Y2LaScSi4O14 (C2)

Y2LaScSi4O14 was modelled from YScSi2O7 (C2; itself made from Sc2Si2O7 by substitution) by replacing 50% of the Sc by La in an ordered pattern.

We optimised the atoms and lattice with plane-wave LDA in VASP, keeping the symmetry. We then ran the hybrid PBE0 (VASP) on the result. For comparison we relaxed it with the machine-learned potential MACE-MPA-0.

Computing times, on virtual CPUs of a shared server
Method | k-points | One run
LDA (VASP) | 4×4×4 | not given
r2SCAN (GPAW) | 4×4×4 | 21 min on 8 CPUs
PBE0 (VASP) | 2×2×2 | not given
MACE-MPA-0 | n/a | under 1 s on 1 CPU
One run is the wall time to compute the 22-atom cell from scratch, at fixed geometry with those k-points, plus any analysis of its bands, orbitals and charges, which differs between methods.

Method | Band gap (eV) | Formation energy (eV/atom) | Volume per atom (Å³) | Bulk modulus (GPa)
LDA | 4.68 | −3.573 | 12.59 | n/a
PBE0 | 7.40 | n/a | n/a | n/a
MACE-MPA-0 | n/a | −3.354 | 13.37 | 128

In LDA the gap is direct in this ordered cell; the valence edge is mainly O p; the conduction edge is mainly Sc d.

At 0 K, MACE-MPA-0 finds no imaginary vibration at the zone centre. Its LDA energy of mixing from YScSi2O7 and YLaSi2O7 in the C2 structure is +21 meV/atom.

The crystal is monoclinic, C2 (No. 5), with a = 10.459 Å, b = 8.808 Å, c = 6.855 Å, β = 118.7°. Its sites are O 4c (0.1183, 0.350, 0.356), 4c (0.3869, 0.343, 0.104), 4c (0.3895, 0.646, 0.108), 4c (0.1125, 0.656, 0.354), 4c (0.2730, 0.001, 0.274), 4c (0.3630, 0.493, 0.479), 4c (0.1400, 0.508, 0.019); Si 4c (0.2112, 0.997, 0.003), 4c (0.2928, 0.003, 0.526); La 2b (0, 0.208, 1/2); Sc 2a (0, 0.689, 0); Y 2b (0, 0.799, 1/2), 2a (0, 0.308, 0).